Relaxed structures: InGa3Al2P6

One point defect at a time was put into InGa3Al2P6: In-on-Al antisite; P interstitial; In interstitial. The perfect cell has 36 atoms. Its lattice was held, and the atoms relaxed.

InGa3Al2P6 (C2), relaxed in PBEsol:
{"group": "C2", "cell": {"a": 12.355, "b": 5.517, "c": 7.812, "beta": 108.55}, "sites": [["Al", "4c", 0.1686, 0.5006, 0.8379], ["Ga", "2a", 0, 0.0016, 0], ["Ga", "4c", 0.167, 0.4993, 0.3293], ["In", "2b", 0, 0.9987, 0.5], ["P", "4c", 0.0012, 0.2632, 0.762], ["P", "4c", 0.1664, 0.7532, 0.0825], ["P", "4c", 0.175, 0.7336, 0.5876]]}

A neutral In-on-Al antisite in InGa3Al2P6 (C2), 36-atom cell, relaxed in r2SCAN:
36
Lattice="3.7155 -2.7664 7.4203 -2.4756 5.5328 7.4296 -6.1911 -8.2992 0.0093" pbc="T T T"
Al -2.493 -2.746 1.225
Ga -4.954 -5.535 2.496
P -3.194 -7.004 3.072
P -3.186 -1.467 3.081
In -1.25 0.006 3.719
P 0.687 -1.478 4.345
P -5.48 -4.241 4.408
Ga -3.767 -8.306 4.975
Ga -3.699 -2.795 4.985
P -1.853 -4.101 5.658
P -1.866 1.468 5.667
Al 0.017 -2.77 6.201
Al -6.179 -5.528 6.253
P -4.335 -6.898 6.821
P 1.839 -4.149 6.808
P -4.225 -1.44 6.857
Ga -2.498 -5.503 7.445
Ga 3.686 -2.782 7.433
Ga -2.44 0.009 7.433
P -0.583 -1.37 8.012
P -6.812 -4.123 8.053
P -0.664 -6.827 8.155
Al 1.24 -0.002 8.62
Al -4.964 -2.772 8.662
P -3.076 -9.608 9.2
P -3.081 -4.064 9.216
P -3.084 1.469 9.175
Ga -1.203 -2.768 9.836
Ga -1.227 2.765 9.866
P 0.532 1.295 10.459
In -3.708 -5.561 11.13
In -3.715 0.004 11.115
P -1.718 -1.405 11.685
Ga 0.012 0.019 12.388
P -4.46 -4.154 13.06
In -2.467 -2.763 13.657

A neutral In-on-Al antisite in InGa3Al2P6 (C2), 36-atom cell, relaxed in PBEsol:
36
Lattice="3.7051 -2.7586 7.3997 -2.4721 5.5172 7.4106 -6.1773 -8.2758 0.011" pbc="T T T"
Al -2.487 -2.738 1.221
Ga -4.943 -5.519 2.491
P -3.187 -6.981 3.068
P -3.179 -1.461 3.076
In -1.248 0.006 3.709
P 0.684 -1.47 4.331
P -5.471 -4.227 4.396
Ga -3.759 -8.281 4.964
Ga -3.694 -2.787 4.972
P -1.852 -4.091 5.641
P -1.866 1.462 5.651
Al -6.167 -5.513 6.239
Al 0.014 -2.761 6.184
P -4.324 -6.878 6.802
P 1.835 -4.137 6.788
P -4.217 -1.435 6.838
Ga -2.495 -5.489 7.425
Ga 3.676 -2.775 7.412
Ga -2.436 0.008 7.414
P -6.802 -4.111 8.036
P -0.588 -1.366 7.992
P -0.667 -6.809 8.132
Al -4.956 -2.763 8.641
Al 1.236 -0.003 8.597
P -3.069 -9.584 9.178
P -3.075 -4.055 9.194
P -3.077 1.463 9.153
Ga -1.203 -2.76 9.811
Ga -1.226 2.758 9.841
P 0.528 1.293 10.434
In -3.703 -5.545 11.101
In -3.709 0.004 11.086
P -1.72 -1.401 11.656
Ga 0.008 0.019 12.356
P -4.452 -4.143 13.026
In -2.465 -2.756 13.622

A neutral P interstitial in InGa3Al2P6 (C2), 36-atom cell, spin-polarized, relaxed in r2SCAN:
37
Lattice="3.7155 -2.7664 7.4203 -2.4756 5.5328 7.4296 -6.1911 -8.2992 0.0093" pbc="T T T"
Al -2.453 -2.739 1.206
Ga -4.814 -5.697 2.11
P -3.122 -7.033 3.042
P -3.099 -1.396 3.041
In -1.166 0.109 3.702
P -6.103 -4.978 3.837
P 0.718 -1.406 4.435
Ga -3.732 -8.234 5.01
Ga -3.426 -2.502 5.08
P -5.475 -3.491 5.187
P -1.78 -4.046 5.683
P -1.879 1.452 5.725
Al -6.234 -5.482 6.319
Al 0.069 -2.723 6.267
P -4.339 -6.815 6.81
P 1.869 -4.161 6.772
P -4.235 -1.246 6.936
Ga -2.453 -5.506 7.413
Ga -2.432 0.094 7.543
P -0.551 -6.856 7.926
P -0.581 -1.322 8.064
P -6.821 -4.138 8.167
Al -4.912 -2.786 8.62
Al 1.268 0.047 8.612
P -3.072 -9.676 9.032
P -3.009 -4.073 9.181
P -3.068 1.526 9.272
Ga -1.172 -2.744 9.868
Ga -1.256 2.821 9.98
P 0.484 1.303 10.481
In -3.84 -5.43 11.107
In -3.699 0.009 11.152
P -1.744 -1.474 11.756
Ga 0.003 -0.027 12.394
P -4.357 -4.013 13.109
Al -2.394 -2.765 13.601
Ga 1.253 2.695 14.772

A neutral P interstitial in InGa3Al2P6 (C2), 36-atom cell, spin-polarized, relaxed in PBEsol:
37
Lattice="3.7051 -2.7586 7.3997 -2.4721 5.5172 7.4106 -6.1773 -8.2758 0.011" pbc="T T T"
Al -2.445 -2.734 1.196
Ga -4.791 -5.662 2.132
P -3.11 -7.019 3.034
P -3.085 -1.39 3.028
In -1.161 0.114 3.687
P -6.139 -4.955 3.838
P 0.71 -1.397 4.424
Ga -3.728 -8.209 4.997
Ga -3.419 -2.51 5.052
P -5.501 -3.439 5.209
P -1.777 -4.047 5.661
P -1.877 1.439 5.707
Al -6.226 -5.474 6.306
Al 0.064 -2.714 6.252
P 1.867 -4.148 6.75
P -4.327 -6.791 6.789
P -4.217 -1.252 6.909
Ga -2.457 5.446 7.335
Ga -2.445 -5.495 7.393
Ga -2.424 0.088 7.528
P -0.551 -6.84 7.902
P -0.576 -1.315 8.048
P -6.814 -4.131 8.149
Al -4.906 -2.785 8.582
Al 1.274 0.054 8.593
P -3.051 -9.636 9.017
P -2.998 -4.057 9.15
P -3.062 1.515 9.252
Ga -1.167 -2.736 9.841
Ga -1.262 2.813 9.961
P 0.476 1.3 10.455
In -3.84 -5.405 11.063
In -3.686 -0.003 11.122
P -1.738 -1.473 11.726
Ga 0.003 -0.028 12.362
P -4.356 -4.006 13.075
Al -2.388 -2.774 13.563

A neutral In interstitial in InGa3Al2P6 (C2), 36-atom cell, relaxed in r2SCAN:
37
Lattice="3.7155 -2.7664 7.4203 -2.4756 5.5328 7.4296 -6.1911 -8.2992 0.0093" pbc="T T T"
Al -2.539 -2.815 1.234
Ga -4.965 -5.521 2.456
P -3.271 -7.055 3.01
P -3.226 -1.53 3.078
In -1.361 -5.563 3.651
In -1.27 -0.096 3.74
P -5.499 -4.25 4.376
P 0.684 -1.54 4.352
Ga -3.77 -8.357 4.916
Ga -3.756 -2.801 4.996
P -1.889 -4.106 5.618
P -1.832 1.31 5.733
Al -0.039 -2.782 6.219
Al -6.117 -5.631 6.253
P -4.296 -6.982 6.766
P -4.387 -1.391 6.794
P 1.757 -4.111 6.925
Ga -2.47 -5.592 7.337
Ga -2.52 -0.084 7.471
Ga 3.589 -2.624 7.634
P -0.638 -6.94 8.014
P -0.639 -1.401 8.039
P -6.84 -4.165 8.07
Al -5.014 -2.774 8.586
Al 1.164 0.011 8.574
P -3.086 -4.058 9
P -3.122 1.42 9.175
P -3.18 -9.515 9.35
Ga -1.234 -2.864 9.785
Ga -1.288 2.733 9.854
P 0.515 1.348 10.371
In -3.652 -5.446 10.938
P -2.068 -1.721 11.664
In -0.246 -0.212 12.318
P -4.419 -4.129 13.073
Ga 1.761 1.421 13.123
Al -2.545 -2.848 13.653

A neutral In interstitial in InGa3Al2P6 (C2), 36-atom cell, relaxed in PBEsol:
37
Lattice="3.7051 -2.7586 7.3997 -2.4721 5.5172 7.4106 -6.1773 -8.2758 0.011" pbc="T T T"
Ga -0.107 0.118 0.225
Al -2.516 -2.807 1.228
Ga -4.964 -5.497 2.465
P -3.274 -7.031 3.01
P -3.217 -1.527 3.071
In -1.368 -5.539 3.631
In -1.272 -0.088 3.737
P 0.678 -1.526 4.343
P -5.504 -4.227 4.38
Ga -3.758 -8.339 4.913
Ga -3.749 -2.792 4.989
P -1.878 -4.093 5.601
P -1.848 1.328 5.713
Al -0.026 -2.772 6.207
Al -6.107 -5.611 6.257
P -4.28 -6.965 6.755
P -4.37 -1.379 6.773
P 1.781 -4.104 6.893
Ga -2.457 -5.585 7.308
Ga -2.513 -0.076 7.452
P -0.634 -6.922 8.002
P -6.843 -4.152 8.049
P -0.63 -1.381 8.017
Al -5.02 -2.755 8.56
Al 1.168 0.025 8.574
P -3.076 -4.029 8.936
P -3.096 1.42 9.157
P -3.171 -9.492 9.331
Ga -1.222 -2.856 9.741
Ga -1.267 2.729 9.845
P 0.533 1.345 10.398
In -3.615 -5.379 10.894
P -2.121 -1.759 11.61
In -0.32 -0.254 12.296
P -4.418 -4.15 13.05
Ga 1.73 1.385 13.001
Al -2.553 -2.854 13.629
